Relaxed structures: HfW3Al2C2

One point defect at a time was put into HfW3Al2C2: W-on-Hf antisite; Hf-on-W antisite (site 3 of 3). The perfect cell has 32 atoms. Its lattice was held, and the atoms relaxed.

HfW3Al2C2 (P3m1), relaxed in LDA (VASP):
{"group": "P3m1", "cell": {"a": 3.04, "c": 13.524}, "sites": [["Al", "1a", 0, 0, 0.7533], ["Al", "1c", "2/3", "1/3", 0.2397], ["C", "1b", "1/3", "2/3", 0.5097], ["C", "1b", "1/3", "2/3", 0.9965], ["Hf", "1a", 0, 0, 0.4123], ["W", "1a", 0, 0, 0.0839], ["W", "1c", "2/3", "1/3", 0.5955], ["W", "1c", "2/3", "1/3", 0.9091]]}

A neutral W-on-Hf antisite in HfW3Al2C2 (P3m1), 32-atom cell, relaxed in LDA (VASP):
{"group": "P3m1", "cell": {"a": 6.081, "c": 13.524}, "sites": [["Al", "1b", "1/3", "2/3", 0.2474], ["Al", "1c", "2/3", "1/3", 0.7604], ["Al", "3d", 0.1751, 0.3502, 0.757], ["Al", "3d", 0.3344, 0.1672, 0.2475], ["C", "1a", 0, 0, 0.0016], ["C", "1a", 0, 0, 0.4918], ["C", "3d", 0.0023, 0.5011, 0.4929], ["C", "3d", 0.5013, 0.0026, 0.0025], ["Hf", "3d", 0.3321, 0.1661, 0.5898], ["W", "1b", "1/3", "2/3", 0.5848], ["W", "1b", "1/3", "2/3", 0.918], ["W", "1c", "2/3", "1/3", 0.0904], ["W", "1c", "2/3", "1/3", 0.4075], ["W", "3d", 0.1662, 0.3324, 0.0902], ["W", "3d", 0.1665, 0.333, 0.4063], ["W", "3d", 0.3332, 0.1666, 0.9132]]}

A neutral Hf-on-W antisite (site 3 of 3) in HfW3Al2C2 (P3m1), 32-atom cell, relaxed in LDA (VASP):
{"group": "P3m1", "cell": {"a": 6.081, "c": 13.524}, "sites": [["Al", "1a", 0, 0, 0.2471], ["Al", "1b", "1/3", "2/3", 0.7608], ["Al", "3d", 0.0012, 0.5006, 0.2477], ["Al", "3d", 0.3442, 0.1721, 0.7562], ["C", "1c", "2/3", "1/3", 0.0049], ["C", "1c", "2/3", "1/3", 0.4889], ["C", "3d", 0.1656, 0.3312, 0.4897], ["C", "3d", 0.1669, 0.3339, 0.0068], ["Hf", "1a", 0, 0, 0.5901], ["Hf", "1a", 0, 0, 0.9128], ["Hf", "3d", 0.0006, 0.5003, 0.5853], ["W", "1b", "1/3", "2/3", 0.091], ["W", "1b", "1/3", "2/3", 0.4042], ["W", "3d", 0.0015, 0.5007, 0.9176], ["W", "3d", 0.3316, 0.1658, 0.4038], ["W", "3d", 0.3325, 0.1663, 0.0929]]}
